Computed properties of Ti2NbAl (P4/mmm)

Ti2NbAl was built from Ti2MoAl (P4/mmm) by replacing Mo by Nb.

We optimised the atoms and lattice with plane-wave r2SCAN in VASP, keeping the symmetry. We then ran the hybrid HSE12s (VASP) and RPA@r2SCAN (VASP) on the result. For comparison we relaxed it with PBEsol (VASP).

Computing times, on virtual CPUs of a shared AMD EPYC server
Method | k-points | One run
r2SCAN (VASP) | 11×11×6 | 3 min on 1 CPU
PBEsol (VASP) | 11×11×6 | 59 s on 1 CPU
r2SCAN+SOC (VASP) | 11×11×6 | 7.7 min on 2 CPUs
mBEEF (VASP) | 11×11×6 | 4.5 min on 2 CPUs
HSE12s (VASP) | 10×10×6 | 21 min on 16 CPUs
RPA@r2SCAN (VASP) | n/a | 69 min on 8 CPUs
One run is the wall time to compute the 4-atom cell from scratch, at fixed geometry with those k-points, plus any analysis of its bands, orbitals and charges, which differs between methods. HSE12s (VASP) takes its exact exchange from every second k-point along each axis. The RPA's time for a cell covers about twenty starts of its program, on the primitive cell and several k-meshes, which count as one run.

The RPA's numerical error is about 5 meV per atom in a crystal with a clear gap and 15 in one without, or at times three times that, so it doesn't resolve smaller differences. The Fermi velocity is from interpolated bands, which at times puts it 10 to 20% too low. HSE12s tends to make a metal's bands too wide and its moments too large, so a GGA is often nearer to measurement. HSE12s is a refit of the screened hybrid HSE06, with more exact exchange of half the range. The density of states is a broadened average over interpolated bands, and can be 20% or more from the value at the Fermi level itself.

The crystal is tetragonal, P4/mmm (No. 123), with a = 3.296 Å, c = 6.212 Å. Its sites are Al 1d (1/2, 1/2, 1/2); Ti 2g (0, 0, 0.245); Nb 1c (1/2, 1/2, 0).

Formation energy (eV/atom): r2SCAN gives −0.248, PBEsol gives −0.236, RPA@r2SCAN gives −0.214
Volume per atom (Å³): r2SCAN gives 16.88, PBEsol gives 16.41
Bulk modulus (GPa): r2SCAN gives 128, PBEsol gives 129
Density of states at E_F (states/eV per atom): r2SCAN gives 1.00, HSE12s gives 0.78, PBEsol gives 1.06
Shear modulus (GPa): r2SCAN gives 54, PBEsol gives 55
Debye temperature from elasticity (K): r2SCAN gives 413, PBEsol gives 416
Highest phonon at Γ (cm⁻¹): PBEsol gives 300
Mean Fermi velocity (10⁵ m/s): r2SCAN gives 3.6, HSE12s gives 4.6, PBEsol gives 3.3

It has no band gap in r2SCAN, and the states at the Fermi level are mainly Ti d and Nb d. It has none in HSE12s either.

At 0 K, PBEsol finds no imaginary vibration at the zone centre.